Relaxed structures from a DFT study of SnO2 (P42/mnm) with Hf on 2.08% of the Sn sites (5.7×10²⁰ cm⁻³); periodic array of neutral dopants, at the undoped r2SCAN lattice

They can include metastable forms, forms that only their symmetry keeps from distorting, and reference structures, such as a clean host or a free molecule. Many lattices were held, and may come from another functional.

A doped cell (1 Hf, 96 O and 47 Sn atoms), relaxed in r2SCAN on the undoped crystal's lattice:
144
Lattice="-9.5187 9.5187 0 -9.5187 -9.5187 0 9.5187 0 9.6027" pbc="T T T"
O -8.056 -8.056 0
O -10.974 -6.217 0
O -6.208 -6.208 0
Sn -9.52 -4.759 0
Sn -4.759 -4.759 0
O -12.823 -3.304 0
O -8.064 -3.304 0
O -3.311 -3.311 0
O -15.735 -1.455 0
O -10.974 -1.456 0
O -6.215 -1.455 0
O -1.462 -1.462 0
Sn -14.278 -0.001 0
Sn -9.519 0 0
Sn -4.759 0.001 0
Hf 0 0 0
O -12.823 1.455 0
O -8.063 1.456 0
O -3.302 1.455 0
O -10.973 3.304 0
O -6.214 3.304 0
Sn -9.518 4.759 0
Sn -4.759 4.759 0
O -8.064 6.217 0
Sn -7.133 -7.133 1.598
O -8.595 -5.685 1.6
O -10.443 -3.835 1.6
O -5.684 -3.834 1.601
Sn -11.899 -2.38 1.601
Sn -7.139 -2.38 1.6
Sn -2.386 -2.386 1.598
O -13.353 -0.925 1.6
O -8.594 -0.924 1.6
O -3.834 -0.924 1.6
O -15.203 0.924 1.6
O -10.443 0.924 1.6
O -5.684 0.925 1.6
O -0.928 0.928 1.604
Sn -11.898 2.38 1.6
Sn -7.139 2.38 1.601
Sn -2.381 2.381 1.605
O -13.353 3.834 1.601
O -8.594 3.835 1.6
O -3.835 3.835 1.601
O -10.442 5.685 1.6
O -5.683 5.683 1.601
Sn -7.138 7.138 1.605
O -8.591 8.591 1.604
O -6.215 -6.215 3.201
Sn -9.519 -4.759 3.201
Sn -4.759 -4.759 3.2
O -8.064 -3.304 3.2
O -3.304 -3.304 3.201
O -10.974 -1.455 3.201
O -6.214 -1.455 3.2
O -1.455 -1.455 3.196
Sn -14.278 0 3.201
Sn -9.519 0 3.199
Sn -4.76 0 3.201
Sn 0 0 3.206
O -12.823 1.455 3.2
O -8.064 1.455 3.201
O -3.309 1.458 3.204
O 1.455 1.455 3.196
O -10.973 3.304 3.2
O -6.215 3.304 3.202
O -1.458 3.309 3.204
Sn -9.518 4.759 3.201
Sn -4.759 4.759 3.202
O -8.06 6.21 3.204
O -3.304 6.215 3.202
O -6.21 8.06 3.204
Sn -2.38 -7.139 4.8
O -3.835 -5.683 4.8
O -10.442 -3.833 4.802
O -5.683 -3.835 4.8
O -0.923 -3.833 4.801
Sn -7.139 -2.38 4.8
Sn -2.378 -2.378 4.8
Sn 2.38 -2.38 4.803
O -13.352 -0.923 4.802
O -8.594 -0.925 4.799
O -3.833 -0.923 4.801
O 0.925 -0.925 4.804
O -10.444 0.925 4.799
O -5.685 0.923 4.802
O -0.925 0.925 4.804
O 3.833 0.923 4.801
Sn -7.141 2.378 4.803
Sn -2.38 2.38 4.803
Sn 2.378 2.378 4.8
O -8.595 3.833 4.802
O -3.835 3.835 4.803
O 0.923 3.833 4.801
O -5.683 5.683 4.803
Sn -2.378 7.141 4.803
O -3.309 -8.06 6.399
O -6.215 -6.215 6.4
O -1.458 -6.21 6.399
Sn -4.759 -4.759 6.4
Sn 0 -4.759 6.402
O -8.06 -3.309 6.399
O -3.304 -3.304 6.4
O 1.455 -3.304 6.402
O -10.973 -1.455 6.407
O -6.21 -1.458 6.399
O -1.455 -1.455 6.402
O 3.304 -1.455 6.402
Sn -9.519 0 6.396
Sn -4.759 0 6.402
Sn 0 0 6.404
Sn 4.759 0 6.402
O -8.064 1.455 6.407
O -3.304 1.455 6.402
O 1.455 1.455 6.402
O -6.215 3.304 6.401
O -1.455 3.304 6.402
Sn -4.759 4.759 6.403
Sn 0 4.759 6.402
O -3.304 6.215 6.401
O -0.928 -8.591 7.999
Sn -2.381 -7.138 7.998
O -3.835 -5.683 8.002
O 0.924 -5.685 8.003
O -5.683 -3.835 8.002
O -0.925 -3.835 8.002
O 3.834 -3.834 8.001
Sn -7.138 -2.381 7.998
Sn -2.38 -2.38 8.002
Sn 2.38 -2.38 8.002
O -8.591 -0.928 7.999
O -3.835 -0.925 8.002
O 0.924 -0.924 8.003
O 5.685 -0.924 8.003
O -5.685 0.924 8.003
O -0.924 0.924 8.003
O 3.835 0.925 8.002
Sn -7.133 2.386 8.005
Sn -2.38 2.38 8.002
Sn 2.38 2.38 8.002
O -3.834 3.834 8.001
O 0.925 3.835 8.002
O -0.924 5.685 8.003
Sn -2.386 7.133 8.005
